Relaxed structures from a DFT study of Ru on Pb's site in PbTiO3 (P4mm)

They can include metastable forms and reference structures, such as a clean host or a free molecule. Learned potentials proposed many of the starting structures, and made any amorphous part.

A periodic cell (O36Pb11RuTi12, atomic moments summing to 1.9 μB), relaxed in r2SCAN:
60
Lattice="7.6846 -3.8423 4.4826 3.8423 7.6846 -4.4826 -3.8423 7.6846 4.4826" pbc="T T T"
Ru 3.836 7.696 -3.108
O 3.849 5.704 -2.831
Ti 5.829 5.712 -2.426
O 1.895 5.752 -0.678
O 5.804 5.765 -0.668
O 1.9 9.628 -0.668
O 2.003 1.99 -0.553
Pb 3.841 3.863 0.021
Pb 7.661 3.863 0.012
Pb -0.005 11.476 0.031
Pb -0.03 7.683 0.085
Pb 3.86 7.711 0.136
Pb 7.67 7.727 0.061
Pb 3.883 11.506 0.066
O 1.988 -0.001 1.633
O 3.864 1.945 1.615
O 7.664 1.889 1.633
O -0.006 2.005 1.634
O 9.526 3.849 1.644
O 1.933 3.876 1.609
O 5.782 3.852 1.629
O -0.01 5.756 1.649
O 7.66 5.786 1.633
O 5.745 -0.015 1.662
O 3.841 5.764 1.664
O 1.901 7.686 1.67
O 5.771 7.698 1.689
O 0.002 9.608 1.661
O 3.849 9.603 1.702
O 1.934 11.501 1.659
Ti 9.553 1.865 2.046
Ti 1.971 1.98 2.026
Ti 5.759 1.926 2.078
Ti 1.911 5.765 2.104
Ti 5.753 5.76 2.111
Ti 9.552 5.823 2.055
Ti 1.923 9.595 2.129
Ti 5.779 9.611 2.218
O 1.941 1.947 3.783
O 5.768 1.934 3.84
O 5.692 -1.846 3.936
O -1.833 5.688 3.938
O 1.907 5.748 3.862
O 5.78 5.752 3.87
O 1.919 9.597 3.889
O 5.712 9.534 3.961
Pb 7.654 0.059 4.495
Pb 0.048 7.654 4.505
Pb 3.834 3.828 4.64
Pb 3.842 7.637 4.556
O 5.735 0.041 6.133
O 0.031 5.736 6.133
O 5.751 7.65 6.139
O 3.841 1.928 6.201
O 1.912 3.834 6.202
O 5.783 3.841 6.188
O 3.845 5.758 6.201
Ti 5.755 1.935 6.68
Ti 5.764 5.743 6.672
Ti 1.944 5.754 6.676

A periodic cell (O36Pb11RuTi12, charge +2), relaxed in r2SCAN:
60
Lattice="7.6846 -3.8423 4.4826 3.8423 7.6846 -4.4826 -3.8423 7.6846 4.4826" pbc="T T T"
Ru 4.157 7.684 -3.887
O 3.911 5.911 -2.834
Ti 5.815 5.673 -2.29
O 1.922 5.895 -0.658
O 1.93 9.477 -0.663
O 1.474 1.422 -0.516
O 5.766 5.67 -0.534
Pb 7.783 3.823 -0.027
Pb 3.876 3.907 0.119
Pb -0.016 7.694 0.08
Pb 3.794 7.686 0.081
Pb 3.884 11.459 0.143
O 9.951 3.837 1.338
O 5.805 0.022 1.624
O 0.059 1.769 1.644
O 7.76 2.035 1.641
O 5.728 3.831 1.635
O 7.758 5.625 1.629
O 5.825 7.661 1.625
O 3.818 1.891 1.69
O 1.852 3.858 1.702
O 3.823 5.738 1.68
O 1.938 7.689 1.706
O 3.841 9.617 1.687
O 1.872 11.514 1.713
O 1.874 -0.004 1.761
O -0.07 5.825 1.812
O -0.057 9.541 1.84
Ti 5.805 1.937 2.068
Ti 9.623 1.893 2.073
Ti 5.778 5.76 2.058
Ti 9.616 5.785 2.068
Ti 5.779 9.58 2.102
Ti 1.962 2.016 2.173
Ti 1.863 5.796 2.163
Ti 1.871 9.581 2.182
O 5.835 1.884 3.826
O 5.831 5.817 3.819
O 5.811 9.463 3.848
O 5.808 -1.795 3.862
O 1.908 2.018 3.932
O 1.925 5.784 3.92
O 1.937 9.589 3.938
O -2.382 6.259 3.954
Pb 3.892 0.001 4.535
Pb 3.806 3.866 4.493
Pb 3.878 7.671 4.5
Pb 7.593 0.071 4.583
Pb 7.592 7.632 4.574
Pb 0.064 7.689 4.572
O 3.861 1.906 6.058
O 5.704 3.855 6.056
O 3.868 5.799 6.084
O 1.93 3.857 6.161
O -0.009 5.798 6.188
O 5.801 0.01 6.274
O 5.828 7.679 6.29
Ti 1.959 5.782 6.601
Ti 5.641 2.051 6.698
Ti 5.657 5.653 6.714

A periodic cell (O36Pb11RuTi12, charge +2, atomic moments summing to 1.9 μB), relaxed in r2SCAN:
60
Lattice="7.6846 -3.8423 4.4826 3.8423 7.6846 -4.4826 -3.8423 7.6846 4.4826" pbc="T T T"
O 3.91 6.082 -2.891
Ti 5.813 5.664 -2.262
O 1.975 9.594 -0.658
O 1.664 1.45 -0.622
O 1.959 5.781 -0.612
O 5.718 5.687 -0.512
Pb 0.026 7.712 0.006
Pb 7.752 3.801 0.09
Pb 3.896 3.885 0.117
Pb 3.817 7.696 0.06
Pb 7.707 7.661 0.079
Pb 3.85 11.489 0.098
Ru 0.643 -0.019 0.448
O 0.068 1.553 1.536
O 2.057 -0.021 1.707
O 5.734 -0.018 1.696
O 7.688 1.847 1.692
O 3.835 1.949 1.729
O 1.802 3.822 1.677
O 5.791 3.828 1.705
O 9.45 3.833 1.727
O 3.821 5.697 1.685
O -0.042 5.837 1.691
O 7.687 5.818 1.66
O 1.951 7.693 1.666
O 5.721 7.698 1.652
O -0.025 9.534 1.697
O 3.815 9.678 1.672
O 1.792 11.543 1.715
Ti 9.606 1.953 2.109
Ti 9.597 5.717 2.064
Ti 1.885 5.791 2.097
Ti 5.77 5.783 2.105
Ti 1.886 9.589 2.138
Ti 5.757 9.608 2.125
Ti 5.783 1.916 2.158
Ti 1.971 2.009 2.15
O -2.293 6.291 3.821
O 5.78 -1.913 3.926
O 5.821 1.857 3.922
O 1.836 2.008 3.896
O 1.889 5.785 3.859
O 5.816 5.851 3.871
O 1.887 9.555 3.901
O 5.772 9.564 3.874
Pb 7.612 0.057 4.524
Pb 3.773 3.897 4.486
Pb 0.194 7.673 4.518
Pb 3.878 7.697 4.549
Pb 7.6 7.652 4.533
O 5.717 3.857 5.954
O 3.839 1.887 6.057
O 1.942 3.849 6.123
O 3.85 5.796 6.108
O 5.858 0.011 6.191
O -0.016 5.713 6.229
O 5.878 7.682 6.223
Ti 5.685 2.024 6.521
Ti 5.71 5.689 6.586
Ti 1.932 5.745 6.658

A periodic cell (O36Pb11RuTi12, charge +4), relaxed in r2SCAN:
60
Lattice="7.6846 -3.8423 4.4826 3.8423 7.6846 -4.4826 -3.8423 7.6846 4.4826" pbc="T T T"
Ru 3.9 7.749 -3.602
O 3.899 5.968 -2.887
Ti 5.903 5.713 -2.338
O 1.953 5.785 -0.658
O 5.778 5.719 -0.577
O 1.957 9.683 -0.604
Pb 0.163 11.684 -0.079
Pb 7.686 3.869 0.021
Pb 0.16 7.598 -0.005
Pb 3.922 3.94 0.076
Pb 7.715 7.723 0.089
Pb 3.904 11.546 0.096
Pb 3.889 7.731 0.179
O 5.792 0.056 1.606
O 9.816 3.892 1.614
O 0.035 5.791 1.6
O 0.03 9.612 1.643
O 1.798 0.06 1.671
O 0.059 1.807 1.66
O 3.823 1.898 1.724
O 7.716 1.994 1.684
O 1.884 3.838 1.734
O 5.75 3.869 1.67
O 3.862 5.743 1.706
O 1.956 7.701 1.673
O 3.862 9.632 1.724
O 1.896 11.584 1.692
O 7.697 5.721 1.755
O 5.773 7.652 1.77
Ti 9.561 1.83 2.063
Ti 5.768 1.942 2.12
Ti 1.916 5.785 2.129
Ti 9.545 5.888 2.127
Ti 1.916 9.627 2.105
Ti 2.038 2.053 2.247
Ti 5.756 5.778 2.163
Ti 5.786 9.648 2.223
O 5.758 -1.736 3.924
O 5.826 1.848 3.879
O -1.775 5.723 3.899
O 1.849 5.854 3.887
O 1.934 9.636 3.878
O 1.973 1.969 3.998
O 5.795 5.8 4.015
O 5.727 9.568 3.969
Pb 3.732 7.808 4.436
Pb 7.617 0.099 4.476
Pb 0.11 7.637 4.497
Pb 3.76 3.77 4.641
Ti 5.817 5.773 5.909
O 5.813 3.886 6.136
O 5.848 0.027 6.172
O 3.877 1.901 6.224
O 1.934 3.894 6.237
O 0.032 5.881 6.211
O 3.914 5.857 6.164
O 5.894 7.696 6.213
Ti 5.805 1.998 6.633
Ti 2.014 5.816 6.666
O 3.986 3.982 8.219

A periodic cell (O36Pb11RuTi12, charge -2), relaxed in r2SCAN:
60
Lattice="7.6846 -3.8423 4.4826 3.8423 7.6846 -4.4826 -3.8423 7.6846 4.4826" pbc="T T T"
O 3.843 5.631 -2.873
Ru 3.839 7.684 -2.806
Ti 5.746 5.789 -2.38
O 2.008 2.004 -0.613
O 1.914 5.75 -0.624
O 5.79 5.779 -0.61
O 1.913 9.613 -0.603
Pb -0.002 3.853 0.021
Pb 7.678 3.866 0.016
Pb 3.854 7.691 -0.025
Pb 0.009 11.51 0.019
Pb 3.823 3.818 0.073
Pb -0.018 7.681 0.091
Pb 7.706 7.68 0.101
Pb 3.838 11.553 0.094
O 2.052 0.006 1.594
O 5.745 -0.007 1.638
O 3.857 1.947 1.63
O 7.668 1.887 1.638
O -0.001 2.053 1.608
O 5.788 3.843 1.64
O 9.471 3.846 1.61
O 1.924 3.854 1.621
O -0.008 5.741 1.619
O 7.679 5.768 1.649
O -0.004 9.621 1.623
O 3.845 5.726 1.71
O 1.859 7.682 1.698
O 5.805 7.693 1.717
O 3.847 9.633 1.713
O 1.926 11.521 1.652
Ti 1.908 1.914 2.1
Ti 5.762 1.927 2.085
Ti 9.62 1.935 2.087
Ti 9.622 5.748 2.107
Ti 1.931 5.761 2.098
Ti 5.762 5.767 2.108
Ti 1.933 9.607 2.098
Ti 5.761 9.601 2.169
O 5.759 1.928 3.848
O 5.688 -1.848 3.887
O 1.941 1.936 3.864
O -1.828 5.701 3.886
O 1.893 5.737 3.86
O 5.782 5.748 3.871
O 1.912 9.614 3.862
O 5.697 9.55 3.913
Pb 0.014 7.664 4.5
Pb 3.826 3.83 4.613
Pb 3.86 7.695 4.56
O 5.735 0.017 6.138
O 5.791 3.844 6.148
O 0.014 5.743 6.13
O 5.742 7.668 6.114
O 3.849 1.941 6.174
O 1.921 3.844 6.165
O 3.84 5.762 6.16
Ti 5.764 1.917 6.625
Ti 1.921 5.761 6.627
Ti 5.764 5.77 6.61

A periodic cell (O36Pb11RuTi12, charge -1, atomic moments summing to 0.9 μB), relaxed in r2SCAN:
60
Lattice="7.6846 -3.8423 4.4826 3.8423 7.6846 -4.4826 -3.8423 7.6846 4.4826" pbc="T T T"
O 3.841 5.615 -2.744
Ru 3.842 7.68 -2.695
Ti 5.79 5.754 -2.363
O 1.97 1.974 -0.581
O 1.836 5.697 -0.606
O 5.862 5.718 -0.603
O 1.857 9.674 -0.594
Pb -0.02 3.838 0.031
Pb 3.837 3.816 0.026
Pb 7.712 3.854 0.013
Pb -0.019 11.534 0.031
Pb -0.042 7.685 0.065
Pb 7.712 7.694 0.058
Pb 3.849 11.551 0.059
Pb 3.859 7.706 0.158
O 5.745 -0.013 1.648
O 3.869 1.947 1.601
O 7.664 1.881 1.621
O 5.784 3.847 1.627
O 1.949 3.863 1.612
O -0.013 5.762 1.646
O 3.847 5.777 1.586
O 7.676 5.791 1.638
O 1.912 7.685 1.585
O 5.763 7.701 1.608
O -0.014 9.608 1.648
O 3.85 9.591 1.612
O 1.949 11.511 1.646
O 2.065 0.003 1.712
O 0.003 2.058 1.721
O 9.464 3.842 1.725
Ti 1.951 1.946 2.101
Ti 5.766 1.921 2.077
Ti 9.578 1.895 2.118
Ti 1.91 5.753 2.052
Ti 5.772 5.757 2.058
Ti 9.59 5.785 2.127
Ti 1.909 9.615 2.062
Ti 5.783 9.626 2.138
O 5.767 1.931 3.838
O 1.928 5.762 3.81
O 5.764 5.771 3.818
O 1.93 9.587 3.823
O 5.706 -1.873 3.905
O 2.009 1.999 3.857
O -1.866 5.722 3.909
O 5.711 9.541 3.881
Pb 0.007 7.66 4.517
Pb 3.852 7.672 4.533
Pb 3.832 3.842 4.582
O 5.736 0.032 6.144
O 0.028 5.738 6.115
O 5.728 7.653 6.127
O 3.842 1.931 6.168
O 1.912 3.842 6.16
O 5.774 3.845 6.151
O 3.833 5.757 6.163
Ti 5.75 1.932 6.646
Ti 1.931 5.759 6.641
Ti 5.744 5.753 6.64

A periodic cell (O36Pb11RuTi12, charge +1, atomic moments summing to 2.9 μB), relaxed in r2SCAN:
60
Lattice="7.6846 -3.8423 4.4826 3.8423 7.6846 -4.4826 -3.8423 7.6846 4.4826" pbc="T T T"
Ru 3.842 7.685 -3.226
O 3.848 5.767 -2.873
Ti 5.88 5.669 -2.428
O 1.891 5.743 -0.665
O 5.808 5.755 -0.673
O 1.895 9.637 -0.663
O 2.024 1.996 -0.529
Pb 3.867 3.878 -0.001
Pb 7.675 3.852 0.003
Pb 7.65 7.745 0.048
Pb -0.042 7.688 0.082
Pb 3.86 7.713 0.125
Pb 3.905 11.493 0.053
O 1.92 0 1.597
O -0.006 1.92 1.598
O 3.861 1.921 1.637
O 5.767 3.844 1.631
O 9.606 3.849 1.6
O 1.908 3.87 1.631
O 3.828 5.758 1.647
O 5.761 -0.006 1.672
O 7.675 1.917 1.655
O -0.014 5.761 1.656
O 7.659 5.757 1.655
O 1.903 7.687 1.66
O 5.765 7.687 1.672
O 0.001 9.607 1.665
O 3.845 9.606 1.681
O 1.916 11.506 1.669
Ti 2.02 2.03 2.034
Ti 9.516 1.821 2.066
Ti 5.764 1.926 2.095
Ti 1.902 5.782 2.102
Ti 5.726 5.755 2.111
Ti 9.501 5.871 2.067
Ti 1.922 9.584 2.126
Ti 5.774 9.606 2.216
O 1.95 1.954 3.789
O 5.684 -1.835 3.948
O 5.768 1.93 3.854
O 1.915 5.768 3.861
O 5.753 5.759 3.868
O 1.922 9.586 3.885
O -1.826 5.688 3.953
O 5.69 9.515 3.955
Pb 7.642 0.052 4.495
Pb 3.826 7.619 4.532
Pb 7.666 7.636 4.503
Pb 0.051 7.655 4.496
Pb 3.839 3.837 4.655
O 0.036 5.763 6.145
O 5.76 0.033 6.152
O 3.843 1.915 6.217
O 1.91 3.841 6.217
O 5.779 3.843 6.215
O 3.856 5.77 6.227
O 5.773 7.658 6.163
Ti 5.755 1.947 6.697
Ti 5.775 5.736 6.699
Ti 1.961 5.761 6.692

A periodic cell (O36Pb11RuTi12, charge +3, atomic moments summing to 0.9 μB), relaxed in r2SCAN:
60
Lattice="7.6846 -3.8423 4.4826 3.8423 7.6846 -4.4826 -3.8423 7.6846 4.4826" pbc="T T T"
Ru 3.927 7.726 -3.511
O 3.91 5.802 -2.91
Ti 5.867 5.697 -2.293
O 1.982 5.774 -0.657
O 2.007 9.699 -0.635
O 5.777 5.668 -0.531
Pb 0.169 11.728 -0.078
Pb 0.165 7.59 -0.026
Pb 3.894 3.927 0.083
Pb 7.71 3.87 0.057
Pb 3.88 11.538 0.096
Pb 3.891 7.744 0.175
O 5.771 0.046 1.609
O 0.076 1.973 1.584
O 0.031 5.78 1.579
O 1.946 7.704 1.64
O 0.027 9.615 1.629
O 3.803 1.899 1.71
O 7.715 1.986 1.694
O 1.946 3.876 1.727
O 5.743 3.867 1.679
O 9.82 3.878 1.671
O 7.716 5.715 1.739
O 3.877 5.768 1.705
O 3.866 9.601 1.739
O 1.947 11.551 1.698
O 1.779 0.033 1.845
O 5.797 7.662 1.758
Ti 9.593 1.822 2.069
Ti 5.753 1.938 2.114
Ti 1.91 5.795 2.116
Ti 5.779 5.792 2.15
Ti 9.603 5.89 2.1
Ti 1.908 9.623 2.115
Ti 1.996 2.059 2.238
Ti 5.788 9.655 2.229
O 5.736 -1.733 3.925
O 5.783 1.869 3.87
O -1.771 5.702 3.871
O 1.82 5.882 3.875
O 1.918 9.607 3.885
O 1.946 2.011 3.991
O 5.805 5.8 4.004
O 5.743 9.559 3.976
Pb 7.649 0.034 4.475
Pb 0.064 7.637 4.523
Pb 3.734 7.805 4.458
Pb 3.873 0.038 4.554
Pb 3.747 3.77 4.623
Ti 5.812 5.775 5.901
O 5.801 0.054 6.125
O 5.82 3.879 6.082
O 3.884 5.834 6.1
O 3.865 1.924 6.205
O 1.912 3.892 6.248
O 0.009 5.871 6.211
O 5.833 7.67 6.215
Ti 5.793 2.003 6.607
Ti 2.001 5.8 6.667
O 4.115 4.139 8.285

A periodic cell (O36Pb11RuTi12, charge +2, atomic moments summing to 1.9 μB), relaxed in r2SCAN:
60
Lattice="7.6846 -3.8423 4.4826 3.8423 7.6846 -4.4826 -3.8423 7.6846 4.4826" pbc="T T T"
Ru 3.822 7.069 -3.974
O 3.826 5.615 -2.759
Ti 5.849 5.678 -2.279
O 1.883 1.899 -0.556
O 1.941 9.589 -0.615
O 1.861 5.738 -0.496
O 5.825 5.72 -0.525
Pb -0.022 11.331 0.035
Pb -0.073 3.832 0.098
Pb 3.798 3.828 0.117
Pb 7.707 3.854 0.081
Pb -0.045 7.673 0.097
Pb 3.851 7.725 0.135
Pb 7.71 7.689 0.056
Pb 3.87 11.449 0.071
O 1.538 -0.084 1.632
O 5.804 0.007 1.64
O 9.92 3.753 1.645
O 3.756 1.78 1.695
O -0.047 2.039 1.654
O 7.696 1.998 1.722
O 5.687 3.806 1.657
O 1.928 3.851 1.71
O 7.725 5.597 1.668
O 3.847 5.784 1.685
O 1.907 7.696 1.671
O -0.011 9.602 1.694
O 3.89 9.599 1.749
O 1.945 11.515 1.708
O -0.082 5.768 1.813
O 5.858 7.719 1.764
Ti 1.824 1.946 2.075
Ti 5.708 1.922 2.114
Ti 1.884 5.788 2.113
Ti 5.761 5.773 2.08
Ti 9.627 5.796 2.096
Ti 5.864 9.696 2.102
Ti 9.497 1.844 2.235
Ti 1.925 9.582 2.162
O 1.796 1.916 3.843
O 5.794 5.751 3.847
O 5.753 -1.908 3.88
O 5.74 1.913 3.871
O 1.957 5.844 3.875
O -2.407 6.076 3.887
O 1.876 9.544 3.917
O 6.263 9.974 3.866
Pb 3.838 3.922 4.442
Pb -0.014 7.715 4.521
Pb 3.777 7.629 4.551
O 3.815 1.999 5.953
O 1.867 3.878 6.063
O 5.732 3.864 6.092
O 3.832 5.768 6.12
O 5.636 0.038 6.24
O -0.037 5.867 6.184
O 5.738 7.684 6.201
Ti 5.658 2.02 6.609
Ti 1.942 5.778 6.612
Ti 5.722 5.757 6.663

A periodic cell (O36Pb11RuTi12, charge +2), relaxed in r2SCAN:
60
Lattice="7.6846 -3.8423 4.4826 3.8423 7.6846 -4.4826 -3.8423 7.6846 4.4826" pbc="T T T"
Ru 3.828 7.08 -3.933
O 3.832 5.558 -2.693
Ti 5.816 5.649 -2.271
O 1.929 9.578 -0.62
O 1.866 1.9 -0.538
O 1.855 5.73 -0.494
O 5.836 5.701 -0.515
Pb 7.695 7.706 0.043
Pb -0.076 3.842 0.095
Pb 3.807 3.829 0.116
Pb 7.696 3.857 0.072
Pb -0.047 7.696 0.081
Pb 3.857 7.724 0.137
Pb -0.032 11.377 0.068
Pb 3.863 11.443 0.072
O 1.503 -0.084 1.603
O 5.812 0.008 1.632
O 9.977 3.75 1.591
O 5.695 3.805 1.641
O 3.767 1.777 1.683
O 7.724 2.011 1.711
O -0.048 2.102 1.716
O 1.952 3.863 1.708
O 7.731 5.577 1.658
O 3.85 5.791 1.683
O 1.901 7.691 1.659
O 5.872 7.709 1.742
O -0.015 9.604 1.718
O 3.892 9.577 1.744
O 1.972 11.492 1.711
O -0.089 5.76 1.825
Ti 5.728 1.923 2.102
Ti 1.831 1.972 2.062
Ti 1.882 5.792 2.112
Ti 5.766 5.775 2.078
Ti 9.617 5.841 2.098
Ti 5.861 9.693 2.104
Ti 9.533 1.817 2.239
Ti 1.923 9.57 2.16
O 1.821 1.904 3.828
O 5.789 5.747 3.842
O 5.749 -1.895 3.883
O 5.752 1.919 3.86
O 1.948 5.852 3.875
O -2.471 6.088 3.875
O 1.884 9.53 3.918
O 6.283 9.937 3.853
Pb 3.835 3.931 4.442
Pb 0.017 7.71 4.528
Pb 3.793 7.621 4.552
O 3.813 2.01 5.949
O 1.846 3.881 6.068
O 5.736 3.868 6.084
O 3.823 5.755 6.127
O 5.608 0.053 6.237
O -0.062 5.884 6.18
O 5.711 7.659 6.213
Ti 5.648 2.034 6.604
Ti 1.932 5.774 6.615
Ti 5.716 5.745 6.679

A periodic cell (O36Pb11RuTi12, charge +2, atomic moments summing to 3.8 μB), relaxed in r2SCAN:
60
Lattice="7.6846 -3.8423 4.4826 3.8423 7.6846 -4.4826 -3.8423 7.6846 4.4826" pbc="T T T"
Ru 3.825 7.115 -4.062
O 3.832 5.504 -2.645
Ti 5.802 5.665 -2.264
O 1.894 1.93 -0.553
O 1.945 9.574 -0.613
O 1.847 5.736 -0.492
O 5.846 5.721 -0.51
Pb 7.704 7.673 0.033
Pb -0.063 3.835 0.091
Pb 3.804 3.835 0.114
Pb 7.695 3.844 0.086
Pb -0.031 7.688 0.084
Pb 3.852 7.707 0.122
Pb -0.024 11.337 0.094
Pb 3.861 11.456 0.067
O 1.52 -0.081 1.585
O 5.804 0.009 1.642
O 9.957 3.753 1.57
O 3.763 1.783 1.706
O 7.719 2.001 1.719
O -0.046 2.083 1.692
O 5.698 3.806 1.67
O 1.935 3.856 1.719
O 7.736 5.593 1.673
O 3.85 5.786 1.7
O 1.905 7.694 1.674
O -0.013 9.607 1.715
O 3.895 9.573 1.741
O 1.99 11.497 1.699
O -0.088 5.768 1.81
O 5.867 7.713 1.756
Ti 5.729 1.925 2.127
Ti 1.825 1.952 2.083
Ti 1.884 5.788 2.121
Ti 5.77 5.767 2.09
Ti 9.633 5.813 2.103
Ti 5.861 9.68 2.069
Ti 9.544 1.829 2.241
Ti 1.928 9.578 2.169
O 6.273 9.975 3.847
O 5.718 -1.879 3.878
O 1.797 1.902 3.85
O 5.765 1.911 3.886
O 5.792 5.749 3.856
O 1.953 5.845 3.884
O -2.461 6.131 3.862
O 1.886 9.546 3.925
Pb 3.83 3.931 4.437
Pb -0.007 7.716 4.537
Pb 3.781 7.635 4.561
O 3.813 2.001 5.93
O 1.849 3.87 6.069
O 5.734 3.869 6.084
O 3.814 5.748 6.125
O -0.062 5.874 6.173
O 5.692 7.665 6.187
O 5.625 0.052 6.251
Ti 5.655 2.024 6.564
Ti 1.915 5.779 6.612
Ti 5.714 5.759 6.666

A periodic cell (O36Pb11RuTi12, charge -1, atomic moments summing to 1 μB), relaxed in r2SCAN:
60
Lattice="7.6846 -3.8423 4.4826 3.8423 7.6846 -4.4826 -3.8423 7.6846 4.4826" pbc="T T T"
Ru 3.841 7.686 -2.903
O 3.839 5.683 -2.786
Ti 5.798 5.773 -2.408
O 1.875 5.759 -0.657
O 2.009 1.997 -0.577
O 5.807 5.794 -0.643
O 1.896 9.616 -0.632
Pb 3.833 3.849 0.043
Pb -0.017 3.884 0.031
Pb 7.678 3.877 0
Pb 0 11.488 0.045
Pb -0.025 7.681 0.092
Pb 3.861 7.709 0.088
Pb 7.696 7.706 0.082
Pb 3.86 11.526 0.087
O 2.072 0.009 1.602
O 7.657 1.875 1.622
O 3.873 1.964 1.613
O 9.455 3.845 1.619
O 1.928 3.864 1.609
O 5.795 3.854 1.632
O -0.007 5.75 1.646
O 7.668 5.792 1.639
O 5.74 -0.014 1.654
O 0.004 2.004 1.668
O 3.847 5.748 1.677
O 1.883 7.685 1.689
O 5.785 7.7 1.701
O -0.001 9.616 1.651
O 3.851 9.62 1.711
O 1.929 11.517 1.661
Ti 1.962 1.937 2.054
Ti 5.763 1.928 2.08
Ti 9.561 1.91 2.06
Ti 1.925 5.756 2.104
Ti 5.763 5.764 2.11
Ti 9.58 5.769 2.084
Ti 1.928 9.608 2.12
Ti 5.777 9.607 2.205
O 1.961 1.94 3.815
O 5.776 1.929 3.844
O 5.691 -1.85 3.919
O -1.831 5.692 3.924
O 1.914 5.729 3.862
O 5.786 5.756 3.871
O 5.711 9.539 3.949
O 1.913 9.607 3.879
Pb 0.028 7.656 4.496
Pb 3.832 3.827 4.631
Pb 3.849 7.654 4.559
O 5.747 0.024 6.142
O 0.032 5.725 6.131
O 5.744 7.66 6.129
O 3.849 1.93 6.196
O 1.925 3.834 6.189
O 5.787 3.841 6.18
O 3.842 5.758 6.184
Ti 5.761 5.757 6.647
Ti 5.76 1.922 6.665
Ti 1.935 5.759 6.658

A periodic cell (O69Pb22RuTi23, atomic moments summing to 1.9 μB), relaxed in r2SCAN:
115
Lattice="-11.5269 3.8423 0 0 -11.5269 4.4826 -3.8423 7.6846 8.9651" pbc="T T T"
Ru -11.524 3.855 1.384
O -3.86 -1.941 1.663
O -9.584 -0.021 1.677
O -5.743 0.007 1.686
O -1.99 0.013 1.681
O -11.517 1.863 1.676
O -7.657 1.909 1.673
O -3.856 1.953 1.669
O -9.531 3.85 1.682
Ti -1.965 -1.965 2.081
Ti -9.604 -1.932 2.142
Ti -5.767 -1.912 2.131
Ti -9.548 1.877 2.098
Ti -5.755 1.936 2.142
Ti -1.96 1.988 2.095
O -1.931 -1.928 3.836
O -5.764 -5.758 3.904
O -1.907 -5.757 3.897
O -9.608 -1.914 3.901
O -5.75 -1.906 3.89
O -9.583 1.915 3.852
O -5.756 1.933 3.902
O -1.928 1.95 3.851
O -9.581 5.782 3.854
O -9.544 -5.707 3.976
Pb -7.657 -7.669 4.548
Pb -11.516 -3.801 4.548
Pb -3.85 -7.65 4.564
Pb -7.658 -3.809 4.571
Pb -3.838 -3.82 4.581
Pb -11.518 0.02 4.584
Pb -7.669 0.013 4.599
Pb -3.833 0.012 4.583
Pb -11.515 3.856 4.625
Pb -7.658 3.862 4.614
Pb -3.838 3.874 4.624
O -5.768 -7.668 6.171
O -1.931 -7.644 6.154
O -11.518 -5.68 6.165
O -7.652 -5.727 6.162
O -3.831 -5.738 6.162
O -9.58 -3.801 6.163
O -5.748 -3.822 6.166
O -1.914 -3.821 6.152
O -11.517 -1.901 6.164
O -7.672 -1.893 6.181
O -3.83 -1.907 6.158
O -9.598 0.019 6.164
O -5.744 0.011 6.165
O -11.521 1.924 6.175
O -7.677 1.925 6.183
O -3.832 1.932 6.176
O -9.589 3.848 6.18
O -13.448 3.853 6.173
O -5.758 3.851 6.2
O -11.522 5.778 6.181
O -7.672 5.768 6.197
O -13.446 7.692 6.195
Ti -9.544 -5.7 6.581
Ti -5.737 -5.745 6.625
Ti -1.912 -5.731 6.618
Ti -9.596 -1.894 6.631
Ti -5.75 -1.912 6.626
Ti -1.92 -1.911 6.626
Ti -9.601 1.926 6.638
Ti -5.753 1.923 6.633
Ti -13.444 5.771 6.64
Ti -9.595 5.769 6.634
Ti -5.747 5.772 6.714
O -5.744 -5.748 8.384
O -13.449 -1.898 8.376
O -9.601 -1.91 8.391
O -5.741 -1.923 8.384
O -13.455 1.914 8.383
O -9.613 1.916 8.395
O -5.748 1.912 8.392
O -13.451 5.76 8.397
O -9.598 5.768 8.392
O -5.812 5.712 8.458
O -13.382 9.546 8.451
Pb -3.837 3.818 9.029
Pb -11.508 7.673 9.05
Pb -7.696 7.701 9.021
Pb -11.534 -3.822 9.094
Pb -7.652 -3.84 9.102
Pb -3.839 -3.846 9.142
Pb -11.545 -0.001 9.106
Pb -7.669 -0.019 9.097
Pb -3.841 -0.03 9.103
Pb -11.544 3.821 9.103
Pb -7.7 3.822 9.052
O -5.773 3.818 10.632
O -3.838 -5.769 10.715
O -9.596 -3.841 10.657
O -5.769 -3.846 10.712
O -11.53 -1.924 10.673
O -7.673 -1.921 10.674
O -3.836 -1.918 10.715
O -13.433 -0.002 10.715
O -9.607 -0.001 10.665
O -5.755 -0.014 10.678
O -11.535 1.917 10.681
O -7.684 1.908 10.66
O -3.838 1.919 10.654
O -13.448 3.828 10.684
O -9.611 3.837 10.655
O -11.526 5.756 10.656
Ti -9.602 -1.918 11.106
Ti -9.607 1.926 11.11
Ti -5.761 1.909 11.103
Ti -13.451 -1.913 11.191
Ti -5.746 -1.934 11.187
Ti -13.454 1.905 11.198
O -9.6 -1.92 12.865
O -5.818 -1.864 12.931
